Crystal record: InB3P4 (R3m)

This crystal was modelled from InGa3P4 (R3m; itself made from GaP by substitution) by replacing Ga by B.

How was it computed?
VASP relaxed the cell in PBE, with PBE PAW potentials (B, P, In_d), a 520 eV cutoff, Gaussian smearing of 0.1 eV. A copy was also relaxed with the machine-learned potential PET-OMAD-S.

Computing times, on virtual CPUs of a shared server
Method | k-points | One run
PBE (VASP) | 12×12×12 | 3.8 min on 2 CPUs
TPSS (VASP) | 12×12×12 | 4.9 min on 6 CPUs
PET-OMAD-S | n/a | under 1 s on 1 CPU
One run is the wall time to compute the 8-atom cell from scratch, at fixed geometry with those k-points, plus any analysis of its bands, orbitals and charges, which differs between methods.

An atom moved by 1.4 Å as the cell relaxed, so its bonds may not be those that it was built with. The cell's proportions changed by 35% as it relaxed. A machine-learned potential finds that this structure, once disturbed, distorts and gains at least 117 meV per atom. The density of states is a broadened average over interpolated bands, and can be 20% or more from the value at the Fermi level itself. The formation energy's elemental references include orthorhombic P.

Where are the atoms?
The crystal is trigonal, R3m (No. 160, hexagonal axes), with a = 3.168 Å, c = 41.987 Å. Its sites are P 3a (0, 0, 0.9535), 3a (0, 0, 0.2244), 3a (0, 0, 0.4122), 3a (0, 0, 0.6829); B 3a (0, 0, 0.0002), 3a (0, 0, 0.2704), 3a (0, 0, 0.7298); In 3a (0, 0, 0.4766).

What is known of its stability?
At 0 K, PET-OMAD-S finds it unstable against strain.

What does the calculation predict?
Formation energy (eV/atom): PBE gives −0.148, PET-OMAD-S gives −0.155
Volume per atom (Å³): PBE gives 15.21, PET-OMAD-S gives 14.37
Density of states at E_F (states/eV per atom): PBE gives 0.20

It has no band gap in PBE. Local-orbital PBEsol in the program CP2K has no result, as it failed a test of convergence.